Computed properties of Y6GaAlC2 (P4/mmm)

This crystal was built from Sc6GaAlC2 (P4/mmm; itself made from Sc3AlC by substitution) by replacing Sc by Y.

GPAW relaxed the cell in PBEsol, with GPAW's PBE PAW data sets, plane waves to 550 eV, Gaussian smearing of 0.1 eV. That geometry also served for r2SCAN (VASP). A copy was also relaxed with the machine-learned potential PET-OMat-S.

Computing times, on virtual CPUs of a shared server
Method | k-points | One run
PBEsol (GPAW) | 7×7×3 | 2.3 min on 2 CPUs
r2SCAN (VASP) | 7×7×3 | not given
PET-OMat-S | n/a | under 1 s on 1 CPU
One run is the wall time to compute the 10-atom cell from scratch, at fixed geometry with those k-points, plus any analysis of its bands, orbitals and charges, which differs between methods.

The density of states is a broadened average over interpolated bands, and can be 20% or more from the value at the Fermi level itself. The orbitals' densities at the program's own Fermi level add up to more than the PBEsol density of states. Two such values in three are over 10% too low, and some by half. The formation energy's elemental references include diamond-cubic C.

The crystal is tetragonal, P4/mmm (No. 123), with a = 4.819 Å, c = 9.640 Å. Its sites are C 2h (1/2, 1/2, 0.251); Al 1a (0, 0, 0); Y 1c (1/2, 1/2, 0), 4i (0, 1/2, 0.252), 1d (1/2, 1/2, 1/2); Ga 1b (0, 0, 1/2).

Property | PBEsol | PET-OMat-S | r2SCAN
Formation energy (eV/atom) | −0.493 | −0.493 | n/a
Volume per atom (Å³) | 22.39 | 23.10 | n/a
Bulk modulus (GPa) | n/a | 77 | n/a
Density of states at E_F (states/eV per atom) | 0.26 | n/a | 0.14

It has no band gap in PBEsol, and the states at the Fermi level are mainly Y d.

At 0 K, PET-OMat-S finds it unstable, with imaginary vibration in a supercell of 40 atoms (down to 34i cm⁻¹).